Relaxed structures from a DFT study of interstitial C in ZrO2 (P21/c)

They can include metastable forms and reference structures, such as a clean host or a free molecule. Learned potentials proposed many of the starting structures, and made any amorphous part.

A periodic cell (CO48Zr24, charge +4), relaxed in DD-RSH-CAM:
73
Lattice="6.0144 -5.2253 -5.2696 6.0144 5.2253 -5.2696 3.4302 0 10.5104" pbc="T T T"
O 8.449 0.773 -7.033
Zr 10.149 -0.265 -6.763
Zr 7.395 2.416 -6.393
O 9.063 -1.859 -6.061
O 10.999 1.223 -5.356
O 6.23 -1.256 -5.183
O 11.416 -1.282 -5.156
O 6.187 3.975 -5.15
O 8.134 -3.576 -4.431
O 8.099 1.864 -4.417
Zr 9.943 2.683 -4.312
Zr 9.992 -2.301 -4.116
Zr 6.963 0.246 -3.76
Zr 12.159 0.208 -3.732
Zr 6.509 -5.077 -3.617
O 8.683 -0.892 -3.497
O 10.588 1.328 -2.784
O 5.215 -3.889 -2.689
O 5.36 1.28 -2.738
O 5.908 -1.417 -2.581
O 11.019 -1.318 -2.517
O 5.759 3.834 -2.514
O 7.638 -4.456 -1.97
O 7.694 0.851 -1.874
O 12.912 0.926 -1.87
Zr 9.413 -0.212 -1.552
Zr 4.488 -0.354 -1.546
Zr 14.567 -0.247 -1.545
Zr 6.575 -2.882 -1.108
Zr 6.531 2.356 -1.107
O 3.258 -1.963 -0.968
O 2.535 0.608 -1.006
O 8.213 3.516 -0.91
O 8.277 -1.789 -0.839
O 10.097 1.263 -0.178
O 4.958 1.21 -0.087
O 5.494 -1.327 0.062
O 10.537 -1.268 0.122
C 2.542 0.584 0.263
O 7.344 -3.554 0.739
O 7.274 1.714 0.753
O 12.356 1.778 0.779
O 2.718 -0.417 1.018
Zr 8.982 -2.372 1.086
Zr 8.97 2.793 1.056
Zr 6.062 0.216 1.526
Zr 11.217 0.223 1.494
O 7.739 -0.913 1.834
O 12.943 -0.873 1.823
O 7.835 4.304 1.844
O 4.479 1.388 2.524
O 9.648 1.375 2.468
O 9.87 -3.878 2.558
O 4.723 -1.318 2.634
O 10.052 -1.3 2.724
O 10.173 3.906 2.729
O 6.794 0.913 3.402
Zr 8.499 -0.146 3.702
Zr 3.404 -0.146 3.774
Zr 5.622 -2.841 4.111
Zr 10.639 -2.631 4.138
Zr 5.628 2.423 4.173
O 7.3 -1.667 4.475
O 7.326 3.493 4.471
O 4.059 1.236 5.142
O 9.245 1.278 5.134
O 9.202 -3.906 5.2
O 4.507 -1.265 5.323
O 6.348 1.697 6.109
Zr 8.021 -2.35 6.329
Zr 8.058 2.755 6.33
Zr 5.154 0.116 6.692
O 6.925 -0.781 7.16

A periodic cell (CO48Zr24, charge +3, atomic moments summing to 0.7 μB), relaxed in DD-RSH-CAM:
73
Lattice="6.0144 -5.2253 -5.2696 6.0144 5.2253 -5.2696 3.4302 0 10.5104" pbc="T T T"
O 8.459 0.777 -7.043
Zr 10.182 -0.253 -6.787
Zr 7.387 2.406 -6.386
O 9.081 -1.847 -6.086
O 10.985 1.237 -5.361
O 6.245 -1.28 -5.176
O 11.423 -1.271 -5.171
O 6.173 3.931 -5.164
O 8.176 -3.52 -4.374
O 8.09 1.853 -4.417
Zr 9.92 2.719 -4.296
Zr 9.977 -2.319 -4.14
Zr 6.954 0.234 -3.755
Zr 6.59 -5.073 -3.669
Zr 12.145 0.217 -3.739
O 8.691 -0.873 -3.505
O 10.578 1.338 -2.785
O 5.231 -3.881 -2.705
O 5.348 1.286 -2.737
O 5.886 -1.394 -2.569
O 11.013 -1.316 -2.527
O 5.763 3.827 -2.535
O 7.633 -4.452 -1.919
O 7.69 0.852 -1.875
O 12.903 0.918 -1.867
Zr 9.412 -0.214 -1.562
Zr 4.438 -0.32 -1.513
Zr 14.568 -0.247 -1.547
Zr 6.555 -2.876 -1.121
Zr 6.528 2.368 -1.123
O 2.515 0.596 -0.995
O 3.239 -1.956 -0.95
O 8.232 3.504 -0.93
O 8.271 -1.786 -0.849
O 10.099 1.263 -0.179
O 4.99 1.229 -0.094
O 5.481 -1.311 0.064
O 10.535 -1.268 0.115
C 2.369 0.517 0.316
O 7.319 -3.526 0.755
O 7.286 1.723 0.753
O 12.35 1.786 0.789
Zr 8.972 2.801 1.05
Zr 8.982 -2.378 1.08
O 2.809 -0.432 1.141
Zr 6.07 0.224 1.521
Zr 11.217 0.222 1.495
O 7.753 -0.908 1.825
O 12.933 -0.877 1.807
O 7.833 4.319 1.829
O 9.859 -3.885 2.545
O 4.511 1.396 2.525
O 9.648 1.369 2.466
O 4.77 -1.327 2.655
O 10.062 -1.325 2.729
O 10.161 3.894 2.721
O 6.81 0.908 3.402
Zr 8.507 -0.168 3.702
Zr 3.4 -0.141 3.738
Zr 5.625 -2.836 4.111
Zr 10.669 -2.667 4.157
Zr 5.63 2.418 4.166
O 7.308 -1.673 4.476
O 7.322 3.493 4.461
O 4.052 1.237 5.128
O 9.243 1.249 5.133
O 9.186 -3.911 5.179
O 4.509 -1.26 5.321
O 6.344 1.695 6.104
Zr 8.037 -2.36 6.347
Zr 8.062 2.764 6.334
Zr 5.152 0.114 6.691
O 6.916 -0.785 7.163

A periodic cell (CO48Zr24, charge +2), relaxed in DD-RSH-CAM:
73
Lattice="6.0144 -5.2253 -5.2696 6.0144 5.2253 -5.2696 3.4302 0 10.5104" pbc="T T T"
O 8.471 0.8 -7.078
Zr 10.162 -0.258 -6.761
Zr 7.363 2.38 -6.374
O 9.021 -1.767 -5.975
O 10.948 1.261 -5.393
O 6.238 -1.294 -5.152
O 11.397 -1.23 -5.147
O 6.191 3.958 -5.119
O 8.119 1.75 -4.442
Zr 9.919 2.683 -4.258
Zr 9.977 -2.313 -4.153
Zr 6.914 0.195 -3.731
Zr 12.149 0.227 -3.741
Zr 6.59 -5.037 -3.634
O 8.634 -0.972 -3.434
O 5.379 1.349 -2.758
O 10.566 1.319 -2.786
O 5.235 -3.876 -2.716
O 5.818 -1.351 -2.524
O 11.001 -1.331 -2.536
O 5.795 3.888 -2.492
O 7.665 -4.318 -1.955
O 7.722 0.883 -1.884
O 12.877 0.922 -1.868
O 2.505 0.967 -1.887
Zr 9.411 -0.227 -1.551
Zr 4.186 -0.188 -1.457
Zr 14.55 -0.231 -1.548
Zr 6.495 -2.794 -1.126
Zr 6.562 2.368 -1.134
O 3.13 -1.9 -0.897
O 8.225 3.564 -0.89
O 8.205 -1.707 -0.807
O 10.099 1.275 -0.17
O 5.051 1.346 -0.12
O 5.404 -1.277 0.12
O 10.528 -1.263 0.101
C 2.957 0.196 0.527
O 7.273 -3.514 0.729
O 2.296 1.293 0.718
O 7.327 1.717 0.752
O 12.404 1.716 0.76
Zr 8.953 -2.378 1.07
Zr 9.004 2.829 1.082
O 2.681 -0.675 1.46
Zr 6.1 0.234 1.504
Zr 11.222 0.22 1.487
O 7.755 -0.912 1.846
O 7.8 4.311 1.84
O 12.93 -0.923 1.851
O 9.617 -3.872 2.486
O 4.503 1.365 2.49
O 9.66 1.351 2.464
O 10.084 -1.353 2.721
O 4.812 -1.337 2.732
O 10.107 3.884 2.762
O 6.833 0.908 3.384
Zr 8.528 -0.205 3.717
Zr 3.411 -0.144 3.785
Zr 5.623 -2.822 4.136
Zr 10.714 -2.789 4.059
Zr 5.65 2.402 4.147
O 7.314 -1.681 4.476
O 7.327 3.513 4.463
O 9.233 1.246 5.129
O 4.056 1.275 5.127
O 9.273 -3.93 5.177
O 4.518 -1.246 5.384
O 6.386 1.697 6.003
Zr 8.075 2.773 6.34
Zr 8.04 -2.324 6.364
Zr 5.189 0.223 6.796
O 6.887 -0.862 7.122

A periodic cell (CO48Zr24, charge +1, atomic moments summing to 0.6 μB), relaxed in DD-RSH-CAM:
73
Lattice="6.0144 -5.2253 -5.2696 6.0144 5.2253 -5.2696 3.4302 0 10.5104" pbc="T T T"
O 8.487 0.797 -7.063
Zr 10.208 -0.24 -6.763
Zr 7.315 -2.789 -6.41
Zr 7.372 2.374 -6.355
O 9.04 -1.731 -5.977
O 10.961 1.265 -5.369
O 6.247 -1.309 -5.113
O 11.414 -1.231 -5.146
O 6.176 3.903 -5.115
O 8.366 -3.785 -4.458
O 8.11 1.758 -4.423
Zr 9.903 2.728 -4.224
Zr 9.963 -2.322 -4.143
Zr 6.699 -5.059 -3.683
Zr 6.913 0.198 -3.707
Zr 12.143 0.238 -3.731
O 8.642 -0.949 -3.417
O 10.562 1.335 -2.773
O 5.275 -3.877 -2.73
O 5.385 1.359 -2.749
O 5.821 -1.342 -2.498
O 11.002 -1.318 -2.52
O 5.812 3.894 -2.494
O 7.661 -4.315 -1.9
O 7.724 0.888 -1.862
O 12.877 0.924 -1.853
O 2.547 1.047 -1.932
Zr 9.415 -0.222 -1.537
Zr 14.559 -0.232 -1.537
Zr 4.137 -0.182 -1.416
Zr 6.492 -2.799 -1.116
Zr 6.55 2.377 -1.123
O 3.173 -1.956 -0.891
O 8.234 3.553 -0.875
O 8.21 -1.7 -0.79
O 10.104 1.281 -0.157
O 5.048 1.344 -0.111
O 5.402 -1.265 0.145
O 10.537 -1.259 0.122
C 2.807 0.195 0.462
O 7.28 -3.506 0.76
O 7.33 1.72 0.765
O 12.411 1.715 0.779
Zr 8.959 -2.375 1.084
Zr 9.005 2.835 1.087
Zr 6.095 0.237 1.516
Zr 11.23 0.221 1.512
O 2.694 -0.668 1.596
O 7.804 4.316 1.847
O 7.764 -0.907 1.857
O 12.931 -0.927 1.86
O 9.628 -3.87 2.493
O 4.537 1.377 2.514
O 9.672 1.36 2.482
O 10.087 -1.353 2.748
O 4.856 -1.336 2.749
O 10.122 3.896 2.777
O 6.849 0.908 3.396
Zr 8.53 -0.213 3.732
Zr 3.399 -0.145 3.759
Zr 5.654 2.401 4.15
Zr 5.632 -2.816 4.152
O 7.327 -1.685 4.498
O 7.324 3.52 4.468
O 9.238 1.226 5.139
O 4.056 1.281 5.127
O 9.298 -3.962 5.159
O 4.525 -1.246 5.392
O 6.395 1.69 5.989
Zr 8.058 -2.332 6.401
Zr 8.078 2.777 6.357
Zr 5.189 0.237 6.791
O 6.881 -0.871 7.146

A periodic cell (CO48Zr24), relaxed in DD-RSH-CAM:
73
Lattice="6.0144 -5.2253 -5.2696 6.0144 5.2253 -5.2696 3.4302 0 10.5104" pbc="T T T"
O 8.541 0.938 -7.163
Zr 10.281 -0.18 -6.864
Zr 7.317 -2.764 -6.354
O 9.103 -1.759 -6.153
O 10.933 1.331 -5.462
O 6.235 -1.262 -5.195
O 11.398 -1.2 -5.184
O 6.156 3.889 -5.175
O 8.144 1.718 -4.576
O 8.017 -3.253 -4.406
Zr 9.834 -2.365 -4.215
Zr 9.876 2.81 -4.168
Zr 6.954 0.239 -3.776
Zr 12.105 0.233 -3.785
O 8.7 -0.789 -3.498
O 5.362 -3.872 -2.797
O 5.383 1.376 -2.789
O 10.554 1.366 -2.807
O 5.909 -1.344 -2.556
O 10.954 -1.352 -2.542
O 5.79 3.894 -2.542
O 7.735 -4.337 -1.935
O 7.71 0.946 -1.903
O 12.866 0.91 -1.892
O 2.419 0.676 -1.672
Zr 9.396 -0.211 -1.577
Zr 14.546 -0.232 -1.559
Zr 4.389 -0.12 -1.544
Zr 6.523 -2.859 -1.202
Zr 6.541 2.464 -1.146
O 8.211 -1.697 -0.847
O 2.821 -1.536 -0.824
O 8.219 3.569 -0.736
C 2.597 -0.203 -0.375
O 10.104 1.27 -0.177
O 5.051 1.378 -0.155
O 5.357 -1.252 0.093
O 10.524 -1.271 0.089
O 7.276 -3.527 0.703
O 12.423 1.711 0.736
O 7.316 1.711 0.761
Zr 8.976 -2.403 1.049
Zr 8.969 2.837 1.079
Zr 1.072 0.178 1.379
Zr 6.073 0.244 1.482
Zr 11.21 0.228 1.475
O 7.76 -0.923 1.809
O 12.895 -0.885 1.79
O 7.763 4.32 1.842
O 2.586 -1.096 1.956
O 9.704 -3.883 2.448
O 4.492 1.339 2.434
O 9.623 1.315 2.463
O 4.968 -1.338 2.724
O 10.09 -1.341 2.718
O 10.076 3.848 2.714
O 6.821 0.907 3.384
Zr 3.405 -0.226 3.703
Zr 8.503 -0.244 3.683
Zr 5.658 -2.836 4.133
Zr 10.673 2.323 4.098
Zr 5.618 2.392 4.13
O 7.335 -1.71 4.456
O 7.296 3.506 4.454
O 9.219 -3.959 5.067
O 9.195 1.237 5.096
O 4.078 1.257 5.095
O 4.552 -1.275 5.37
O 6.373 1.691 6.076
Zr 8.075 2.853 6.346
Zr 8.126 -2.397 6.352
Zr 5.211 0.159 6.75
O 6.946 -0.899 7.11

A periodic cell (CO48Zr24, charge +1, atomic moments summing to 0.7 μB), relaxed in r2SCAN:
73
Lattice="6.0144 -5.2253 -5.2696 6.0144 5.2253 -5.2696 3.4302 0 10.5104" pbc="T T T"
O 8.531 0.938 -7.108
Zr 10.273 -0.196 -6.846
Zr 7.282 -2.725 -6.339
O 9.101 -1.802 -6.177
O 10.905 1.297 -5.424
O 6.245 -1.258 -5.186
O 11.401 -1.238 -5.19
O 6.146 3.883 -5.17
O 8.116 1.748 -4.549
O 7.992 -3.259 -4.362
Zr 9.821 -2.39 -4.191
Zr 9.869 2.784 -4.142
Zr 6.965 0.236 -3.782
Zr 12.069 0.207 -3.769
O 8.713 -0.779 -3.52
O 5.336 -3.89 -2.774
O 5.354 1.343 -2.773
O 10.499 1.343 -2.771
O 5.911 -1.362 -2.56
O 10.967 -1.359 -2.538
O 5.806 3.881 -2.546
O 7.699 -4.383 -1.876
O 7.668 0.895 -1.856
O 12.824 0.876 -1.852
Zr 4.48 -0.173 -1.596
O 2.445 0.652 -1.605
Zr 9.391 -0.219 -1.549
Zr 14.528 -0.23 -1.548
Zr 6.528 -2.894 -1.169
Zr 6.504 2.446 -1.128
O 8.223 -1.75 -0.859
O 2.827 -1.465 -0.818
O 8.214 3.508 -0.786
C 2.349 -0.187 -0.476
O 4.949 1.309 -0.152
O 10.055 1.267 -0.143
O 5.334 -1.28 0.057
O 10.53 -1.276 0.097
O 7.246 -3.515 0.766
O 7.237 1.738 0.804
O 12.378 1.747 0.79
Zr 8.971 -2.407 1.077
Zr 8.948 2.825 1.084
Zr 1.009 0.177 1.414
Zr 6.041 0.222 1.494
Zr 11.186 0.226 1.492
O 7.751 -0.901 1.783
O 12.908 -0.849 1.777
O 7.776 4.35 1.806
O 2.61 -1.038 1.908
O 9.711 -3.884 2.499
O 4.448 1.326 2.466
O 9.583 1.323 2.491
O 4.986 -1.356 2.719
O 10.086 -1.324 2.721
O 10.094 3.861 2.71
O 6.761 0.862 3.43
Zr 3.401 -0.236 3.717
Zr 8.478 -0.233 3.698
Zr 5.628 -2.845 4.142
Zr 10.636 2.328 4.105
Zr 5.588 2.394 4.144
O 7.347 -1.754 4.437
O 7.297 3.475 4.432
O 9.181 -3.956 5.092
O 9.157 1.238 5.121
O 4.034 1.252 5.129
O 4.544 -1.278 5.356
O 6.332 1.722 6.141
Zr 8.116 -2.427 6.349
Zr 8.057 2.848 6.36
Zr 5.177 0.151 6.734
O 6.96 -0.872 7.102
